Tetragonal Cd3In2S6 from first principles

This crystal was built from Pb3In2O6 (I4/mmm; itself made from Ba3In2O6 by substitution) by replacing Pb by Ba, then replacing O by S, then replacing Ba by Cd.

Structure relaxed by r2SCAN in our DFT code. Relaxed separately: PBEsol (our DFT code), the machine-learned potential SevenNet-l3i5 and r2SCAN+D3(BJ) (our DFT code).

Computing times, on virtual CPUs of a shared Intel Xeon (Granite Rapids) server
Method | k-points | One run
r2SCAN (our DFT code) | 6×6×6 | 51 s on 1 CPU
r2SCAN (VASP) | 6×6×6 | not given
PBEsol (our DFT code) | 6×6×6 | 28 s on 1 CPU
r2SCAN+D3(BJ) (our DFT code) | 6×6×6 | 73 s on 1 CPU
SevenNet-l3i5 | n/a | under 1 s on 1 CPU
One run is the wall time to compute the 11-atom cell from scratch, at fixed geometry with those k-points, plus any analysis of its bands, orbitals and charges, which differs between methods.

A machine-learned potential finds that this structure, once disturbed, distorts and gains at least 377 meV per atom. The density of states is a broadened average over interpolated bands, and can be 20% or more from the value at the Fermi level itself. The formation energy's elemental references include the S8 molecule.

Tetragonal, I4/mmm (No. 139), with a = 4.975 Å, c = 20.909 Å
S 4e (0, 0, 0.2376), 8g (0, 1/2, 0.0855)
In 4e (0, 0, 0.1228)
Cd 4e (0, 0, 0.3529), 2b (0, 0, 1/2)

Property | Method and value
Formation energy (eV/atom) | r2SCAN gives −0.297, PBEsol gives −0.155, SevenNet-l3i5 gives −0.142, r2SCAN+D3(BJ) gives −0.346
Volume per atom (Å³) | r2SCAN gives 23.53, PBEsol gives 22.95, SevenNet-l3i5 gives 24.42, r2SCAN+D3(BJ) gives 23.10
Density of states within 0.4 eV of E_F (states/eV per atom) | r2SCAN gives 0.35, PBEsol gives 0.37, r2SCAN+D3(BJ) gives 0.34

It has no band gap in r2SCAN, and the states at the Fermi level are mainly S p.

At 0 K, SevenNet-l3i5 finds it unstable, with imaginary vibration at the zone centre (down to 104i cm⁻¹).